Relaxed structures: Zn2In2O5

In Zn2In2O5, every In atom was replaced by Al, Sc or Ga. Each began in the structure of Zn2In2O5, and the atoms and the lattice relaxed within its symmetry.

Zn2Al2O5 (P63/mmc), relaxed in PBE (VASP):
{"group": "P6_3/mmc", "cell": {"a": 3.116, "c": 22.602}, "sites": [["Al", "2a", 0, 0, 0], ["Al", "2d", "1/3", "2/3", 0.75], ["O", "2c", "1/3", "2/3", 0.25], ["O", "4f", "1/3", "2/3", 0.0409], ["O", "4f", "1/3", "2/3", 0.6641], ["Zn", "4f", "1/3", "2/3", 0.1294]]}

Zn2Ga2O5 (P63/mmc), relaxed in PBE (VASP):
{"group": "P6_3/mmc", "cell": {"a": 3.229, "c": 22.766}, "sites": [["Ga", "2a", 0, 0, 0], ["Ga", "2d", "1/3", "2/3", 0.75], ["O", "2c", "1/3", "2/3", 0.25], ["O", "4f", "1/3", "2/3", 0.0425], ["O", "4f", "1/3", "2/3", 0.6607], ["Zn", "4f", "1/3", "2/3", 0.1303]]}

Zn2Ga2O5 (P63/mmc), held on the lattice of Zn2In2O5, relaxed in PBE (VASP):
{"group": "P6_3/mmc", "cell": {"a": 3.477, "c": 23.165}, "sites": [["Ga", "2a", 0, 0, 0], ["Ga", "2d", "1/3", "2/3", 0.75], ["O", "2c", "1/3", "2/3", 0.25], ["O", "4f", "1/3", "2/3", 0.0426], ["O", "4f", "1/3", "2/3", 0.6613], ["Zn", "4f", "1/3", "2/3", 0.1333]]}
